Relaxed structures from a DFT study of Ru on Ta's site in LiTaO3 (R3c)

They can include metastable forms and reference structures, such as a clean host or a free molecule. Learned potentials proposed many of the starting structures, and made any amorphous part.

A periodic cell (Li16O48RuTa15, charge -3), relaxed in r2SCAN:
80
Lattice="5.1374 -8.8982 0 -5.1374 -8.8982 0 -5.1374 -2.9661 -9.201" pbc="T T T"
Li -5.149 -11.829 -9.193
Li -7.664 -7.416 -9.184
Li -2.585 -7.447 -9.189
Li 0.001 -11.862 -8.991
Ta -5.139 -14.83 -8.474
Ta -7.701 -10.373 -8.503
Ta -2.584 -10.387 -8.492
Ta -5.12 -5.941 -8.506
O -4.13 -19.478 -7.528
O -4.158 -16.168 -7.513
O -6.786 -15.005 -7.515
O -1.666 -15.046 -7.528
O -4.462 -13.308 -7.519
O -6.687 -11.716 -7.524
O -1.62 -11.64 -7.524
O -4.245 -10.573 -7.52
O -7.036 -8.83 -7.522
O -1.911 -8.828 -7.535
O -4.125 -7.295 -7.525
O -4.538 -4.485 -7.518
Li -5.139 -8.896 -6.903
Li -2.426 -13.299 -6.832
Li -0.016 -9.034 -6.831
Li -2.683 -4.36 -6.819
Ru 0.001 -11.866 -6.297
Ta -2.565 -16.31 -6.199
Ta -5.135 -11.872 -6.193
Ta -2.571 -7.414 -6.194
O -3.548 -17.628 -5.214
O -3.243 -14.805 -5.216
O -6.103 -13.203 -5.215
O -3.512 -12.051 -5.202
O -5.792 -10.331 -5.221
O -3.56 -8.75 -5.217
O -6.051 -7.606 -5.215
O -0.926 -7.592 -5.217
O -3.217 -5.906 -5.219
O -3.434 -3.217 -5.153
O -1.064 -13.195 -5.146
O -0.617 -10.284 -5.14
Li 0.02 -14.758 -4.613
Li -2.516 -10.424 -4.604
Li 2.506 -10.397 -4.62
Li -0.002 -5.929 -4.495
Ta -2.496 -13.369 -3.942
Ta -5.139 -8.898 -3.884
Ta -0.045 -8.948 -3.941
Ta -2.587 -4.377 -3.931
O -1.636 -17.979 -2.908
O -1.564 -14.703 -2.884
O 0.927 -13.566 -2.898
O -4.229 -13.544 -2.932
O -1.944 -11.815 -2.891
O -4.156 -10.222 -2.907
O 1.021 -10.213 -2.895
O -1.673 -9.091 -2.889
O -4.472 -7.382 -2.914
O 0.663 -7.366 -2.925
O -1.56 -5.794 -2.941
O -1.886 -2.905 -2.884
Li 0.001 -11.864 -2.342
Li -2.525 -7.375 -2.26
Li 0.017 -3.009 -2.261
Li 2.52 -7.397 -2.249
Ta 0.003 -5.932 -1.666
Ta 0 -14.838 -1.59
Ta -2.562 -10.375 -1.597
Ta 2.569 -10.385 -1.592
O -0.979 -16.159 -0.609
O -0.639 -13.301 -0.614
O -3.563 -11.711 -0.616
O 1.57 -11.704 -0.609
O -0.92 -10.584 -0.609
O -3.223 -8.862 -0.61
O 1.921 -8.847 -0.622
O -0.988 -7.266 -0.642
O -3.479 -6.124 -0.623
O 1.652 -6.124 -0.643
O -0.663 -4.415 -0.638
O -0.925 -1.678 -0.609

A periodic cell (Li16O48RuTa15, charge -1, atomic moments summing to 1.9 μB), relaxed in r2SCAN:
80
Lattice="5.1374 -8.8982 0 -5.1374 -8.8982 0 -5.1374 -2.9661 -9.201" pbc="T T T"
Li -5.136 -11.848 -9.182
Li -7.68 -7.415 -9.173
Li -2.574 -7.421 -9.181
Li 0.019 -11.868 -9.094
Ta -5.137 -14.833 -8.48
Ta -7.703 -10.376 -8.49
Ta -2.561 -10.38 -8.48
Ta -5.133 -5.939 -8.485
O -4.182 -19.476 -7.521
O -4.145 -16.159 -7.513
O -6.784 -15.026 -7.518
O -1.659 -15.044 -7.531
O -4.479 -13.304 -7.518
O -6.693 -11.7 -7.525
O -1.546 -11.672 -7.486
O -4.208 -10.588 -7.518
O -7.049 -8.841 -7.521
O -1.915 -8.843 -7.526
O -4.128 -7.274 -7.525
O -4.511 -4.45 -7.501
Li -5.136 -8.899 -6.877
Li -2.613 -4.411 -6.866
Li -2.498 -13.333 -6.844
Li -0.001 -8.95 -6.838
Ru 0.024 -11.86 -6.255
Ta -2.564 -16.315 -6.189
Ta -5.136 -11.871 -6.185
Ta -2.568 -7.417 -6.185
O -3.555 -17.627 -5.211
O -3.213 -14.783 -5.224
O -6.151 -13.182 -5.225
O -1.025 -13.168 -5.166
O -3.509 -12.064 -5.205
O -5.781 -10.328 -5.227
O -0.641 -10.309 -5.185
O -3.566 -8.741 -5.219
O -6.053 -7.614 -5.218
O -0.928 -7.609 -5.215
O -3.217 -5.889 -5.225
O -3.521 -3.178 -5.21
Li 0.003 -14.797 -4.612
Li -2.544 -10.404 -4.586
Li 2.543 -10.379 -4.599
Li 0.009 -5.929 -4.535
Ta -2.511 -13.345 -3.915
Ta -0.027 -8.954 -3.921
Ta -5.137 -8.899 -3.882
Ta -2.596 -4.432 -3.902
O -1.642 -17.994 -2.913
O -1.562 -14.688 -2.906
O -4.205 -13.561 -2.923
O 0.919 -13.555 -2.909
O -1.939 -11.816 -2.888
O -4.146 -10.22 -2.91
O 1.011 -10.216 -2.903
O -1.663 -9.1 -2.906
O -4.481 -7.372 -2.917
O 0.629 -7.377 -2.931
O -1.577 -5.753 -2.929
O -1.921 -2.909 -2.932
Li -0.006 -11.862 -2.289
Li -2.548 -7.401 -2.266
Li 2.537 -7.416 -2.282
Li 0.013 -2.993 -2.277
Ta -0.002 -14.841 -1.584
Ta -2.566 -10.378 -1.585
Ta 2.576 -10.389 -1.584
Ta 0.017 -5.937 -1.623
O -0.987 -16.163 -0.606
O -0.641 -13.302 -0.621
O -3.57 -11.698 -0.604
O 1.571 -11.707 -0.618
O -0.92 -10.583 -0.611
O 1.942 -8.857 -0.604
O -3.217 -8.849 -0.617
O -1.002 -7.251 -0.63
O -3.491 -6.131 -0.614
O 1.654 -6.15 -0.617
O -0.641 -4.409 -0.636
O -0.919 -1.686 -0.613

A periodic cell (Li16O48RuTa15, charge +1, atomic moments summing to 1.9 μB), relaxed in r2SCAN:
80
Lattice="5.1374 -8.8982 0 -5.1374 -8.8982 0 -5.1374 -2.9661 -9.201" pbc="T T T"
Li -2.582 -16.316 -9.163
Li -5.123 -11.877 -9.163
Li 0.011 -11.855 -9.17
Li -2.555 -7.395 -9.168
Ta -5.135 -14.832 -8.486
Ta -7.702 -10.385 -8.482
Ta -2.565 -10.378 -8.49
Ta -5.149 -5.935 -8.484
O -4.205 -19.512 -7.477
O -4.128 -16.146 -7.519
O -6.781 -15.046 -7.525
O -1.646 -15.03 -7.514
O -4.497 -13.298 -7.522
O -6.708 -11.704 -7.51
O -1.525 -11.686 -7.479
O -4.199 -10.596 -7.521
O -1.918 -8.86 -7.51
O -7.061 -8.847 -7.525
O -4.131 -7.244 -7.518
O -4.528 -4.385 -7.477
Li -2.552 -13.351 -6.867
Li -5.135 -8.9 -6.859
Li 0.012 -8.904 -6.873
Li -2.578 -4.456 -6.9
Ta -2.562 -16.322 -6.188
Ta -5.137 -11.864 -6.185
Ru 0.001 -11.861 -6.225
Ta -2.571 -7.424 -6.19
O -3.585 -17.637 -5.229
O -3.18 -14.768 -5.224
O -6.171 -13.17 -5.218
O -0.955 -13.126 -5.218
O -3.492 -12.08 -5.216
O -0.633 -10.42 -5.236
O -5.772 -10.327 -5.229
O -3.57 -8.734 -5.221
O -6.058 -7.621 -5.219
O -0.92 -7.649 -5.22
O -3.2 -5.867 -5.239
O -3.592 -3.151 -5.228
Li -2.561 -19.245 -4.568
Li -5.126 -14.827 -4.593
Li -2.592 -10.385 -4.551
Li -5.127 -5.932 -4.583
Ta -2.587 -13.342 -3.874
Ta -5.137 -8.897 -3.879
Ta 0.016 -8.871 -3.874
Ta -2.554 -4.496 -3.865
O -1.937 -2.918 -2.951
O -1.647 -18.006 -2.922
O -1.555 -14.662 -2.934
O -4.217 -13.558 -2.907
O 0.921 -13.55 -2.932
O -1.922 -11.814 -2.925
O -4.128 -10.218 -2.918
O 1.005 -10.228 -2.944
O -1.639 -9.118 -2.942
O -4.487 -7.364 -2.923
O 0.652 -7.369 -2.907
O -1.565 -5.784 -2.901
Li -2.548 -16.317 -2.277
Li -0.002 -11.865 -2.272
Li -2.576 -7.436 -2.265
Li -0.001 -2.954 -2.281
Ta 0 -14.832 -1.585
Ta -2.563 -10.383 -1.581
Ta 2.571 -10.394 -1.589
Ta 0.008 -5.933 -1.551
O -0.997 -16.155 -0.613
O -0.639 -13.296 -0.63
O -3.576 -11.685 -0.599
O 1.568 -11.706 -0.628
O -0.918 -10.584 -0.622
O 1.945 -8.855 -0.613
O -3.204 -8.844 -0.622
O -0.991 -7.258 -0.602
O -3.498 -6.146 -0.605
O 1.656 -6.131 -0.601
O -0.647 -4.4 -0.611
O -0.922 -1.688 -0.613

A periodic cell (Li16O48RuTa15, charge +3), relaxed in r2SCAN:
80
Lattice="5.1374 -8.8982 0 -5.1374 -8.8982 0 -5.1374 -2.9661 -9.201" pbc="T T T"
Li -2.651 -16.343 -9.166
Li -7.682 -16.248 -9.156
Li -5.114 -11.921 -9.154
Ta -5.141 -14.837 -8.499
Ta -7.696 -10.391 -8.494
Ta -2.595 -10.359 -8.509
Ta -5.171 -5.984 -8.524
O -4.108 -16.133 -7.529
O -6.779 -15.081 -7.533
O -1.623 -15 -7.464
O -4.531 -13.293 -7.531
O -6.741 -11.713 -7.486
O -4.205 -10.61 -7.515
O -7.08 -8.852 -7.527
O -1.91 -8.894 -7.473
O -4.125 -7.233 -7.521
O -4.216 -19.55 -7.444
O -1.513 -11.672 -7.438
O -4.559 -4.373 -7.437
Li -5.112 -17.748 -6.918
Li -7.662 -13.409 -6.91
Li -2.659 -13.375 -6.902
Li -5.143 -8.904 -6.825
Ru -0.01 -11.897 -6.26
Ta -2.562 -16.329 -6.186
Ta -5.149 -11.862 -6.184
Ta -2.576 -7.436 -6.188
O -0.922 -13.086 -5.26
O -0.59 -10.477 -5.29
O -3.198 -5.848 -5.252
O -3.644 -3.157 -5.268
O -3.614 -17.651 -5.243
O -3.18 -14.769 -5.213
O -6.178 -13.176 -5.208
O -3.475 -12.111 -5.238
O -5.775 -10.336 -5.223
O -3.585 -8.734 -5.221
O -0.924 -7.659 -5.207
O -6.07 -7.64 -5.214
Li -5.14 -14.838 -4.688
Li -2.544 -19.221 -4.542
Li -2.648 -10.397 -4.547
Li -5.092 -6.009 -4.54
Ta -5.143 -8.907 -3.875
Ta -2.659 -13.366 -3.842
Ta 0.023 -8.834 -3.849
Ta -2.527 -4.522 -3.846
O 0.905 -13.554 -2.97
O -1.916 -11.817 -2.974
O 0.998 -10.23 -2.959
O -1.636 -9.125 -2.955
O -1.947 -2.929 -2.954
O -1.654 -18.021 -2.92
O -1.573 -14.662 -2.941
O -4.249 -13.538 -2.87
O -4.126 -10.225 -2.921
O -4.506 -7.362 -2.928
O 0.669 -7.358 -2.876
O -1.575 -5.807 -2.869
Li -2.517 -16.342 -2.327
Li -0.007 -11.866 -2.289
Li -5.155 -11.813 -2.329
Li -2.622 -7.465 -2.288
Ta -0.016 -14.825 -1.59
Ta -2.555 -10.394 -1.592
Ta 2.555 -10.405 -1.589
Ta -0.006 -5.953 -1.521
O -1.004 -16.154 -0.604
O -0.65 -13.297 -0.64
O -3.581 -11.674 -0.593
O 1.562 -11.72 -0.635
O -0.917 -10.596 -0.637
O 1.948 -8.864 -0.6
O -3.196 -8.848 -0.626
O -0.983 -7.274 -0.57
O -3.52 -6.164 -0.597
O 1.643 -6.111 -0.565
O -0.682 -4.414 -0.578
O -0.931 -1.691 -0.605
Li -5.131 -8.901 -0.154

A periodic cell (Li16O48RuTa15, charge -2, atomic moments summing to 1 μB), relaxed in r2SCAN:
80
Lattice="5.1374 -8.8982 0 -5.1374 -8.8982 0 -5.1374 -2.9661 -9.201" pbc="T T T"
Li -5.139 -11.836 -9.194
Li -7.67 -7.408 -9.18
Li -2.578 -7.434 -9.182
Li 0.004 -11.872 -9.032
Ta -5.139 -14.829 -8.481
Ta -7.704 -10.377 -8.49
Ta -2.57 -10.377 -8.48
Ta -5.121 -5.941 -8.492
O -4.172 -19.486 -7.529
O -4.149 -16.157 -7.512
O -6.786 -15.014 -7.518
O -1.659 -15.045 -7.529
O -4.474 -13.301 -7.519
O -6.693 -11.702 -7.521
O -1.591 -11.649 -7.497
O -4.228 -10.577 -7.523
O -7.049 -8.839 -7.517
O -1.906 -8.83 -7.532
O -4.124 -7.29 -7.524
O -4.505 -4.483 -7.52
Li -5.138 -8.895 -6.895
Li -2.452 -13.319 -6.848
Li -0.013 -8.998 -6.823
Li -2.649 -4.383 -6.83
Ru 0.022 -11.87 -6.273
Ta -2.567 -16.309 -6.193
Ta -5.133 -11.87 -6.187
Ta -2.566 -7.413 -6.188
O -3.549 -17.618 -5.207
O -3.222 -14.783 -5.222
O -6.118 -13.189 -5.218
O -1.041 -13.166 -5.167
O -3.507 -12.049 -5.203
O -5.783 -10.326 -5.223
O -3.561 -8.743 -5.214
O -6.051 -7.607 -5.217
O -0.925 -7.592 -5.214
O -3.216 -5.9 -5.219
O -3.449 -3.191 -5.181
O -0.623 -10.282 -5.137
Li 0.013 -14.775 -4.636
Li -2.519 -10.404 -4.605
Li 2.523 -10.378 -4.606
Li 0.002 -5.93 -4.514
Ta -2.504 -13.345 -3.925
Ta -0.041 -8.957 -3.932
Ta -5.137 -8.896 -3.886
Ta -2.603 -4.384 -3.924
O -1.635 -17.982 -2.907
O -1.562 -14.686 -2.903
O 0.923 -13.552 -2.904
O -4.204 -13.546 -2.926
O -1.937 -11.813 -2.887
O -4.149 -10.217 -2.906
O 1.02 -10.202 -2.883
O -1.672 -9.085 -2.889
O -4.477 -7.372 -2.914
O 0.646 -7.366 -2.926
O -1.567 -5.755 -2.941
O -1.896 -2.902 -2.902
Li 0.001 -11.851 -2.315
Li -2.538 -7.375 -2.275
Li 2.525 -7.405 -2.268
Li 0.016 -2.995 -2.265
Ta 0 -14.839 -1.588
Ta -2.566 -10.373 -1.591
Ta 2.576 -10.383 -1.586
Ta 0.004 -5.934 -1.645
O -0.986 -16.155 -0.608
O -0.64 -13.298 -0.619
O -3.566 -11.708 -0.616
O 1.572 -11.702 -0.611
O -0.921 -10.578 -0.609
O -3.224 -8.856 -0.61
O 1.938 -8.848 -0.607
O -1.006 -7.254 -0.633
O -3.489 -6.127 -0.615
O 1.646 -6.135 -0.627
O -0.653 -4.415 -0.642
O -0.918 -1.68 -0.609

A periodic cell (Li16O48RuTa15, atomic moments summing to 2.8 μB), relaxed in r2SCAN:
80
Lattice="5.1374 -8.8982 0 -5.1374 -8.8982 0 -5.1374 -2.9661 -9.201" pbc="T T T"
Li -5.132 -11.862 -9.176
Li -7.697 -7.417 -9.172
Li -2.565 -7.411 -9.174
Li 0.007 -11.861 -9.121
Ta -5.137 -14.833 -8.484
Ta -7.704 -10.384 -8.483
Ta -2.567 -10.381 -8.481
Ta -5.141 -5.934 -8.482
O -4.199 -19.508 -7.484
O -4.136 -16.152 -7.514
O -6.782 -15.035 -7.519
O -1.648 -15.038 -7.522
O -4.489 -13.3 -7.52
O -6.701 -11.703 -7.521
O -1.556 -11.68 -7.484
O -4.213 -10.588 -7.52
O -7.059 -8.848 -7.524
O -1.919 -8.848 -7.524
O -4.132 -7.255 -7.519
O -4.514 -4.406 -7.486
Li -2.534 -13.337 -6.862
Li -5.136 -8.898 -6.868
Li 0 -8.93 -6.862
Li -2.593 -4.43 -6.864
Ta -2.565 -16.319 -6.187
Ta -5.137 -11.866 -6.186
Ru 0.003 -11.871 -6.224
Ta -2.568 -7.421 -6.188
O -3.57 -17.635 -5.22
O -3.193 -14.775 -5.224
O -6.153 -13.176 -5.221
O -0.985 -13.153 -5.216
O -3.496 -12.071 -5.213
O -0.623 -10.367 -5.221
O -5.776 -10.329 -5.226
O -3.569 -8.739 -5.22
O -6.057 -7.619 -5.218
O -0.923 -7.637 -5.217
O -3.206 -5.884 -5.225
O -3.531 -3.169 -5.216
Li -2.558 -10.399 -4.598
Li 2.559 -10.372 -4.591
Li -5.121 -5.915 -4.605
Li 0.009 -5.933 -4.559
Ta -2.554 -13.339 -3.891
Ta -5.137 -8.899 -3.88
Ta 0 -8.916 -3.891
Ta -2.583 -4.447 -3.889
O -1.644 -17.997 -2.915
O -1.561 -14.67 -2.924
O -4.203 -13.558 -2.919
O 0.923 -13.556 -2.914
O -1.925 -11.813 -2.916
O -4.137 -10.221 -2.912
O 1.007 -10.216 -2.91
O -1.649 -9.108 -2.926
O -4.485 -7.37 -2.917
O 0.64 -7.373 -2.923
O -1.568 -5.759 -2.917
O -1.925 -2.91 -2.935
Li 0.002 -11.865 -2.282
Li -2.559 -7.41 -2.275
Li 2.56 -7.415 -2.285
Li 0.007 -2.975 -2.283
Ta -0.003 -14.838 -1.584
Ta -2.566 -10.38 -1.584
Ta 2.576 -10.389 -1.584
Ta 0.005 -5.936 -1.586
O -0.996 -16.157 -0.609
O -0.641 -13.298 -0.625
O -3.569 -11.693 -0.601
O 1.571 -11.706 -0.62
O -0.921 -10.584 -0.618
O 1.94 -8.854 -0.608
O -3.213 -8.848 -0.615
O -1.003 -7.253 -0.618
O -3.5 -6.143 -0.6
O 1.646 -6.139 -0.614
O -0.638 -4.399 -0.623
O -0.918 -1.685 -0.61

A periodic cell (Li16O48RuTa15, charge +2, atomic moments summing to 0.9 μB), relaxed in r2SCAN:
80
Lattice="5.1374 -8.8982 0 -5.1374 -8.8982 0 -5.1374 -2.9661 -9.201" pbc="T T T"
Li -7.683 -16.262 -9.164
Li -2.601 -16.316 -9.152
Li -5.113 -11.9 -9.16
Ta -5.134 -14.835 -8.492
Ta -7.705 -10.387 -8.485
Ta -2.573 -10.362 -8.501
Ta -5.153 -5.942 -8.487
O -4.215 -19.519 -7.454
O -4.119 -16.138 -7.519
O -6.78 -15.061 -7.533
O -1.643 -15.023 -7.505
O -4.512 -13.293 -7.526
O -6.725 -11.702 -7.489
O -1.501 -11.669 -7.456
O -4.193 -10.605 -7.515
O -7.07 -8.851 -7.52
O -1.908 -8.876 -7.485
O -4.125 -7.24 -7.516
O -4.533 -4.383 -7.471
Li -5.107 -17.761 -6.883
Li -7.69 -13.382 -6.927
Li -2.611 -13.36 -6.892
Li -5.136 -8.899 -6.838
Ta -2.554 -16.321 -6.186
Ta -5.14 -11.862 -6.183
Ru -0.007 -11.871 -6.234
Ta -2.569 -7.424 -6.189
O -0.635 -10.433 -5.257
O -3.644 -3.147 -5.253
O -3.592 -17.631 -5.23
O -3.164 -14.758 -5.22
O -6.173 -13.169 -5.209
O -0.926 -13.104 -5.241
O -3.477 -12.097 -5.23
O -5.766 -10.329 -5.225
O -3.57 -8.728 -5.218
O -6.055 -7.629 -5.218
O -0.919 -7.641 -5.212
O -3.197 -5.845 -5.249
Li -5.116 -14.83 -4.637
Li -2.603 -10.393 -4.551
Li -5.103 -5.972 -4.571
Li -2.539 -19.211 -4.535
Ta -5.131 -8.899 -3.873
Ta 0.018 -8.848 -3.864
Ta -2.627 -13.348 -3.848
Ta -2.525 -4.516 -3.85
O 0.912 -13.545 -2.965
O 1.004 -10.226 -2.957
O -1.941 -2.921 -2.957
O -1.647 -18.012 -2.925
O -1.562 -14.658 -2.936
O -4.235 -13.551 -2.891
O -1.921 -11.815 -2.938
O -4.125 -10.22 -2.919
O -1.635 -9.117 -2.945
O -4.49 -7.358 -2.925
O 0.659 -7.361 -2.889
O -1.574 -5.798 -2.876
Li -2.532 -16.331 -2.305
Li -0.002 -11.86 -2.283
Li -5.143 -11.827 -2.285
Li -2.598 -7.459 -2.27
Ta -0.001 -14.825 -1.59
Ta -2.557 -10.386 -1.584
Ta 2.567 -10.398 -1.589
Ta 0.002 -5.94 -1.523
O -0.992 -16.151 -0.606
O -0.64 -13.294 -0.637
O -3.577 -11.68 -0.598
O 1.566 -11.71 -0.633
O -0.915 -10.586 -0.625
O 1.953 -8.855 -0.605
O -3.197 -8.84 -0.625
O -0.983 -7.265 -0.576
O -3.504 -6.146 -0.6
O 1.659 -6.119 -0.578
O -0.654 -4.407 -0.596
O -0.925 -1.69 -0.613
Li -5.12 -8.905 -0.04

A periodic cell (Li16O48RuTa15, charge +3), relaxed in r2SCAN:
80
Lattice="5.1374 -8.8982 0 -5.1374 -8.8982 0 -5.1374 -2.9661 -9.201" pbc="T T T"
Li -2.627 -16.339 -9.13
Li -5.114 -11.904 -9.121
Li -2.55 -7.366 -9.119
Ta -5.138 -14.834 -8.457
Ta -7.697 -10.39 -8.46
Ta -2.585 -10.365 -8.471
Ta -5.167 -5.98 -8.491
O -4.111 -16.13 -7.484
O -6.774 -15.071 -7.485
O -4.526 -13.294 -7.487
O -6.739 -11.711 -7.451
O -4.207 -10.608 -7.482
O -7.076 -8.85 -7.49
O -4.123 -7.235 -7.487
O -4.211 -19.549 -7.395
O -1.621 -15.004 -7.434
O -1.518 -11.672 -7.391
O -1.912 -8.889 -7.442
O -4.559 -4.376 -7.391
Li -5.114 -17.748 -6.872
Li -7.649 -13.394 -6.865
Li -2.639 -13.37 -6.873
Li -5.138 -8.904 -6.819
Ta -2.557 -16.331 -6.151
Ru -0.003 -11.896 -6.226
Ta -2.578 -7.433 -6.152
Ta -5.144 -11.856 -6.149
O -3.611 -17.65 -5.206
O -3.176 -14.765 -5.18
O -6.179 -13.174 -5.178
O -0.923 -13.087 -5.222
O -3.477 -12.101 -5.195
O -0.581 -10.477 -5.249
O -5.774 -10.336 -5.183
O -3.581 -8.733 -5.182
O -0.923 -7.662 -5.174
O -6.069 -7.632 -5.171
O -3.204 -5.852 -5.21
O -3.639 -3.167 -5.227
Li -5.137 -14.833 -4.716
Li -2.647 -10.397 -4.494
Li 2.599 -10.337 -4.48
Li -5.106 -5.979 -4.511
Ta -2.66 -13.365 -3.811
Ta -5.141 -8.898 -3.841
Ta 0.028 -8.83 -3.812
Ta -2.523 -4.526 -3.81
O -1.645 -18.021 -2.875
O -1.567 -14.654 -2.907
O 0.907 -13.552 -2.928
O -1.915 -11.812 -2.938
O -4.125 -10.216 -2.877
O 1.003 -10.232 -2.925
O -1.63 -9.125 -2.919
O -4.505 -7.367 -2.875
O -1.947 -2.925 -2.923
O -4.245 -13.535 -2.832
O 0.676 -7.361 -2.835
O -1.575 -5.808 -2.832
Li -2.514 -16.331 -2.278
Li -0.011 -11.862 -2.26
Li -5.164 -11.813 -2.304
Li -2.607 -7.469 -2.246
Ta -0.01 -14.813 -1.556
Ta -2.546 -10.398 -1.558
Ta 2.548 -10.406 -1.552
Ta -0.004 -5.952 -1.493
O -1.006 -16.147 -0.573
O -0.653 -13.292 -0.599
O -3.571 -11.671 -0.55
O 1.567 -11.723 -0.592
O -0.909 -10.592 -0.6
O 1.95 -8.867 -0.559
O -3.189 -8.844 -0.596
O -3.523 -6.158 -0.551
O -0.928 -1.696 -0.577
O -0.985 -7.269 -0.535
O 1.644 -6.118 -0.533
O -0.674 -4.412 -0.543
Li -5.129 -8.899 -0.302

A periodic cell (Li38O114RuTa37, charge -3), relaxed in r2SCAN:
190
Lattice="7.706 10.3812 4.6005 12.8434 -1.483 -4.6005 -5.1374 11.8642 -4.6005" pbc="T T T"
Li 7.706 10.383 -9.013
O 8.323 8.876 -7.529
O 6.095 10.598 -7.529
O 8.699 11.669 -7.531
Li 5.261 8.942 -6.835
Li 10.173 8.977 -6.827
Li 7.689 13.224 -6.836
Ru 7.707 10.381 -6.296
Ta 10.271 5.935 -6.19
Ta 2.576 10.382 -6.19
Ta 10.275 14.824 -6.19
O 12.206 3.006 -5.235
O 9.27 4.598 -5.234
O 6.779 5.734 -5.238
O 11.926 5.712 -5.237
O 4.46 7.438 -5.217
O 9.642 7.433 -5.207
O 11.88 9.039 -5.216
O 1.554 9.063 -5.236
O -0.929 10.174 -5.235
O 4.186 10.181 -5.206
O 1.918 11.92 -5.235
O 12.196 11.901 -5.238
O 4.147 13.508 -5.237
O 9.293 13.531 -5.207
O 11.934 14.627 -5.235
O 6.783 14.665 -5.217
O 9.642 16.37 -5.237
O 11.845 17.964 -5.233
O 6.653 9.048 -5.146
O 9.39 10.134 -5.147
O 7.08 11.96 -5.145
Li 10.284 2.966 -4.566
Li 2.57 7.437 -4.553
Li 12.825 7.402 -4.553
Li 7.723 7.471 -4.618
Li 5.179 11.823 -4.615
Li 10.217 11.847 -4.62
Li -0.002 11.855 -4.566
Li 7.727 16.301 -4.553
Li 12.84 16.319 -4.565
Ta 10.265 -0.018 -3.88
Ta 12.877 4.447 -3.903
Ta 7.705 4.46 -3.896
Ta -0.018 8.869 -3.903
Ta 5.229 8.881 -3.944
Ta 10.244 8.984 -3.942
Ta 2.579 13.342 -3.895
Ta 7.647 13.276 -3.943
Ta 12.835 13.339 -3.896
Ta -2.578 13.363 -3.88
Ta 10.26 17.826 -3.902
Ta 15.433 17.796 -3.881
O 8.586 -0.194 -2.938
O 5.797 1.536 -2.934
O 10.915 1.546 -2.934
O 3.579 3.124 -2.929
O 8.7 3.133 -2.934
O 13.85 3.111 -2.93
O 6.057 4.248 -2.94
O 11.205 4.246 -2.942
O 3.217 5.963 -2.912
O 8.357 5.97 -2.922
O 13.505 5.971 -2.929
O 6.129 7.537 -2.883
O 0.987 7.565 -2.927
O 11.305 7.561 -2.92
O -1.662 8.696 -2.93
O 3.465 8.674 -2.921
O 8.639 8.672 -2.894
O 13.778 8.702 -2.912
O 0.644 10.42 -2.943
O 5.759 10.428 -2.894
O 10.959 10.436 -2.883
O 16.055 10.436 -2.931
O -1.55 12.021 -2.932
O 3.561 12.024 -2.921
O 8.722 12.044 -2.894
O 13.843 12.019 -2.939
O 0.933 13.145 -2.935
O 6.032 13.169 -2.884
O 11.202 13.15 -2.921
O 16.323 13.151 -2.933
O -1.892 14.907 -2.939
O 3.22 14.877 -2.94
O 8.35 14.908 -2.921
O 13.486 14.865 -2.935
O 16.426 16.431 -2.938
O 1 16.458 -2.933
O 6.125 16.479 -2.911
O 11.27 16.478 -2.941
O 3.486 17.584 -2.93
O 8.627 17.609 -2.928
O 13.754 17.577 -2.934
O 10.931 19.338 -2.93
Li 7.71 1.488 -2.274
Li 0.009 5.926 -2.264
Li 5.136 5.921 -2.256
Li 10.285 5.946 -2.294
Li 15.412 5.94 -2.263
Li 2.578 10.363 -2.294
Li 7.706 10.38 -2.347
Li 12.853 10.384 -2.255
Li 0.004 14.822 -2.274
Li 5.129 14.835 -2.256
Li 10.257 14.83 -2.293
Li 15.405 14.829 -2.275
Li 7.698 19.274 -2.263
Ta 0.002 2.957 -1.587
Ta 5.144 2.958 -1.587
Ta 10.292 2.971 -1.604
Ta 7.705 7.42 -1.598
Ta 12.79 7.419 -1.621
Ta 17.988 7.419 -1.587
Ta 2.601 7.459 -1.621
Ta -0.002 11.845 -1.604
Ta 5.144 11.862 -1.598
Ta 10.271 11.86 -1.598
Ta 15.416 11.872 -1.587
Ta 2.561 16.311 -1.587
Ta 7.73 16.263 -1.621
Ta 12.831 16.324 -1.605
Ta 5.131 20.765 -1.587
O 1.93 0.044 -0.633
O 4.168 1.63 -0.646
O 1.666 2.765 -0.646
O 6.8 2.769 -0.637
O 4.499 4.5 -0.635
O 9.628 4.501 -0.637
O 1.568 6.099 -0.637
O 6.716 6.081 -0.611
O 11.848 6.078 -0.615
O 4.22 7.208 -0.618
O 9.353 7.203 -0.617
O 14.485 7.205 -0.637
O 1.911 8.948 -0.616
O 7.059 8.944 -0.619
O 12.199 8.949 -0.618
O 17.324 8.958 -0.647
O 4.132 10.545 -0.616
O 9.277 10.538 -0.617
O 14.405 10.544 -0.634
O 19.549 10.546 -0.632
O 1.655 11.659 -0.637
O 6.786 11.663 -0.618
O 11.927 11.673 -0.612
O 17.055 11.692 -0.647
O 4.479 13.39 -0.612
O 9.636 13.396 -0.617
O 14.753 13.403 -0.638
O 1.568 14.972 -0.636
O 6.703 14.987 -0.617
O 11.84 14.984 -0.636
O 4.217 16.099 -0.635
O 9.363 16.118 -0.615
O 1.898 17.822 -0.648
O 7.069 17.84 -0.637
O 4.132 19.421 -0.646
O 1.643 20.553 -0.633
Li 7.715 4.447 0.029
Li 2.581 4.463 0.019
Li 5.134 8.901 0.025
Li 10.274 8.891 0.025
Li 15.394 8.899 0.019
Li 2.566 13.341 0.029
Li 7.713 13.348 0.026
Li 12.842 13.352 0.029
Li 5.146 17.777 0.019
Ta 5.144 5.932 0.711
Ta 10.274 5.929 0.708
Ta 2.567 10.382 0.708
Ta 7.706 10.38 0.705
Ta 12.839 10.385 0.711
Ta 5.136 14.823 0.71
Ta 10.278 14.83 0.708
O 3.497 5.742 1.67
O 5.791 7.466 1.668
O 10.917 7.467 1.662
O 3.577 9.058 1.664
O 8.703 9.053 1.67
O 13.83 9.055 1.671
O 6.058 10.182 1.669
O 11.189 10.18 1.669
O 8.359 11.908 1.669
O 6.14 13.498 1.67
O 8.626 14.619 1.663
O 5.793 16.347 1.67
Li 7.704 7.405 2.336
Li 5.131 11.868 2.337
Li 10.283 11.866 2.336
